Relaxed structures: BaZnOS

In BaZnOS, every S atom was replaced by Se or Te. Each began in the structure of BaZnOS, and the atoms and the lattice relaxed within its symmetry.

BaZnOS (Cmcm), relaxed in r2SCAN (VASP):
{"group": "Cmcm", "cell": {"a": 3.948, "b": 12.915, "c": 6.129}, "sites": [["Ba", "4c", 0, 0.3929, 0.75], ["O", "4a", 0, 0, 0], ["S", "4c", 0, 0.3078, 0.25], ["Zn", "4c", 0, 0.0975, 0.75]]}

BaZnOS (Cmcm), relaxed in AM05 (SIESTA):
{"group": "Cmcm", "cell": {"a": 3.951, "b": 12.873, "c": 6.073}, "sites": [["Ba", "4c", 0, 0.3941, 0.75], ["O", "4a", 0, 0, 0], ["S", "4c", 0, 0.3048, 0.25], ["Zn", "4c", 0, 0.0991, 0.75]]}

BaZnOSe (Cmcm), relaxed in PBEsol (VASP):
{"group": "Cmcm", "cell": {"a": 4.036, "b": 13.128, "c": 6.111}, "sites": [["Ba", "4c", 0, 0.3995, 0.75], ["O", "4a", 0, 0, 0], ["Se", "4c", 0, 0.3028, 0.25], ["Zn", "4c", 0, 0.0963, 0.75]]}

BaZnOSe (Cmcm), relaxed in AM05 (SIESTA):
{"group": "Cmcm", "cell": {"a": 4.084, "b": 13.219, "c": 6.126}, "sites": [["Ba", "4c", 0, 0.3993, 0.75], ["O", "4a", 0, 0, 0], ["Se", "4c", 0, 0.3024, 0.25], ["Zn", "4c", 0, 0.0954, 0.75]]}

BaZnOTe (Cmcm), relaxed in PBEsol (VASP):
{"group": "Cmcm", "cell": {"a": 4.2, "b": 13.985, "c": 6.193}, "sites": [["Ba", "4c", 0, 0.4107, 0.75], ["O", "4a", 0, 0, 0], ["Te", "4c", 0, 0.3022, 0.25], ["Zn", "4c", 0, 0.0901, 0.75]]}

BaZnOSe (Cmcm), held on the lattice of BaZnOS, relaxed in r2SCAN (VASP):
{"group": "Cmcm", "cell": {"a": 3.949, "b": 12.911, "c": 6.129}, "sites": [["Ba", "4c", 0, 0.3987, 0.75], ["O", "4a", 0, 0, 0], ["Se", "4c", 0, 0.3011, 0.25], ["Zn", "4c", 0, 0.0966, 0.75]]}

BaZnOSe (Cmcm), held on the lattice of BaZnOS, relaxed in PBEsol (VASP):
{"group": "Cmcm", "cell": {"a": 3.91, "b": 12.763, "c": 6.054}, "sites": [["Ba", "4c", 0, 0.4, 0.75], ["O", "4a", 0, 0, 0], ["Se", "4c", 0, 0.2977, 0.25], ["Zn", "4c", 0, 0.0989, 0.75]]}
